Crystal record: ReSeS (P213)

This crystal was derived from ReTe2 (P63/mmc; itself made from WS2 by substitution) by relaxing it anew from the pyrite structure, then replacing Te by Se, then replacing 50% of the Se by S in an ordered pattern.

Method
The geometry is from PBE (our DFT code, 420 eV cutoff) under symmetry constraints. Single-point runs followed with the hybrid HSE06 (our DFT code). Values from the machine-learned potential PET-OMat-S follow a separate relaxation.

Computing times, on virtual CPUs of a shared Intel Xeon (Granite Rapids) server
Method | k-points | One run
PBE (our DFT code) | 5×5×5 | 1.8 min on 1 CPU
r2SCAN (our DFT code) | 5×5×5 | 3.8 min on 1 CPU
HSE06 (our DFT code) | 3×3×3 | 3.5 min on 2 CPUs
PET-OMat-S | n/a | under 1 s on 1 CPU
One run is the wall time to compute the 12-atom cell from scratch, at fixed geometry with those k-points, plus any analysis of its bands, orbitals and charges, which differs between methods.

The formation energy's elemental references include the S8 molecule. The spins were started parallel, and another order may lie lower.

Structure
The crystal is cubic (P213). Its primitive cell in extended XYZ format, in Å:
12
Lattice="0 -4.1987 4.1987 0 4.1987 4.1987 -5.9378 0 0" pbc="T T T"
Re -5.857 0 8.283
Re -2.888 -2.099 2.214
Re -3.05 1.985 2.099
Re -0.081 0.114 4.199
S -2.206 0 3.12
S -5.175 2.099 3.178
S -0.763 1.02 6.298
S -3.732 -3.12 4.199
Se -3.773 0 5.335
Se -0.804 -2.099 5.161
Se -5.134 -0.963 2.099
Se -2.165 3.062 4.199

Properties
Property | Method and value
Formation energy (eV/atom) | PBE gives −0.045, PET-OMat-S gives −0.050
Spin moment per atom (μB) | PBE gives 0.18, HSE06 gives 0.34
Volume per atom (Å³) | PBE gives 17.45, PET-OMat-S gives 17.34
Bulk modulus (GPa) | PET-OMat-S gives 148

It has no band gap in PBE, and the states at the Fermi level are mainly Re d. PBEsol in the program GPAW disagrees on the spin moment per atom, giving 0.00 μB.

Stability
At 0 K, PET-OMat-S finds no imaginary vibration at the zone centre. Its PBE energy of mixing from ReSe2 and ReS2 in the Pa-3 structure is +7 meV/atom.